Relaxed structures: Ti2ZnN

Shear strain was applied to Ti2ZnN between [0001] and [11-20]. The strain is the decrease of the right angle between them, in hundredths of a radian. Only the atoms relaxed in the strained cells.

Ti2ZnN (P63/mmc), relaxed in vdW-DF (SIESTA):
{"group": "P6_3/mmc", "cell": {"a": 3.048, "c": 13.526}, "sites": [["N", "2a", 0, 0, 0], ["Ti", "4f", "1/3", "2/3", 0.5845], ["Zn", "2c", "1/3", "2/3", 0.25]]}

Ti2ZnN (P63/mmc), +1.12% shear strain between [0001] and [11-20], relaxed in r2SCAN (VASP):
{"group": "C2/c", "cell": {"a": 3.008, "b": 5.211, "c": 13.325, "beta": 90.64}, "sites": [["N", "4a", 0, 0, 0], ["Ti", "8f", 0.0031, 0.3333, 0.0847], ["Zn", "4e", 0, 0.3338, 0.75]]}

Ti2ZnN (P63/mmc), +1.12% shear strain between [0001] and [11-20], relaxed in PBEsol (VASP):
{"group": "C2/c", "cell": {"a": 2.988, "b": 5.174, "c": 13.228, "beta": 90.64}, "sites": [["N", "4a", 0, 0, 0], ["Ti", "8f", 0.0031, 0.3333, 0.0843], ["Zn", "4e", 0, 0.3336, 0.75]]}

Ti2ZnN (P63/mmc), +1.12% shear strain between [0001] and [11-20], relaxed in vdW-DF (SIESTA):
{"group": "C2/c", "cell": {"a": 3.048, "b": 5.279, "c": 13.527, "beta": 90.64}, "sites": [["N", "4a", 0, 0, 0], ["Ti", "8f", 0.0028, 0.3334, 0.5845], ["Zn", "4e", 0, 0.3336, 0.25]]}

Ti2ZnN (P63/mmc), +2.25% shear strain between [0001] and [11-20], relaxed in r2SCAN (VASP):
{"group": "C2/c", "cell": {"a": 3.009, "b": 5.211, "c": 13.326, "beta": 91.29}, "sites": [["N", "4a", 0, 0, 0], ["Ti", "8f", 0.0062, 0.3333, 0.0847], ["Zn", "4e", 0, 0.3352, 0.75]]}

Ti2ZnN (P63/mmc), +2.25% shear strain between [0001] and [11-20], relaxed in PBEsol (VASP):
{"group": "C2/c", "cell": {"a": 2.988, "b": 5.174, "c": 13.229, "beta": 91.29}, "sites": [["N", "4a", 0, 0, 0], ["Ti", "8f", 0.0062, 0.3334, 0.0843], ["Zn", "4e", 0, 0.3342, 0.75]]}

Ti2ZnN (P63/mmc), +2.25% shear strain between [0001] and [11-20], relaxed in vdW-DF (SIESTA):
{"group": "C2/c", "cell": {"a": 3.048, "b": 5.279, "c": 13.527, "beta": 91.29}, "sites": [["N", "4a", 0, 0, 0], ["Ti", "8f", 0.0059, 0.3334, 0.5845], ["Zn", "4e", 0, 0.334, 0.25]]}

Ti2ZnN (P63/mmc), +3.38% shear strain between [0001] and [11-20], relaxed in r2SCAN (VASP):
{"group": "C2/c", "cell": {"a": 3.009, "b": 5.211, "c": 13.327, "beta": 91.94}, "sites": [["N", "4a", 0, 0, 0], ["Ti", "8f", 0.0094, 0.3333, 0.0847], ["Zn", "4e", 0, 0.3369, 0.75]]}

Ti2ZnN (P63/mmc), +3.38% shear strain between [0001] and [11-20], relaxed in PBEsol (VASP):
{"group": "C2/c", "cell": {"a": 2.988, "b": 5.174, "c": 13.23, "beta": 91.94}, "sites": [["N", "4a", 0, 0, 0], ["Ti", "8f", 0.0094, 0.3334, 0.5843], ["Zn", "4e", 0, 0.3353, 0.25]]}

Ti2ZnN (P63/mmc), +3.38% shear strain between [0001] and [11-20], relaxed in vdW-DF (SIESTA):
{"group": "C2/c", "cell": {"a": 3.048, "b": 5.279, "c": 13.528, "beta": 91.94}, "sites": [["N", "4a", 0, 0, 0], ["Ti", "8f", 0.0089, 0.3334, 0.0845], ["Zn", "4e", 0, 0.3347, 0.75]]}
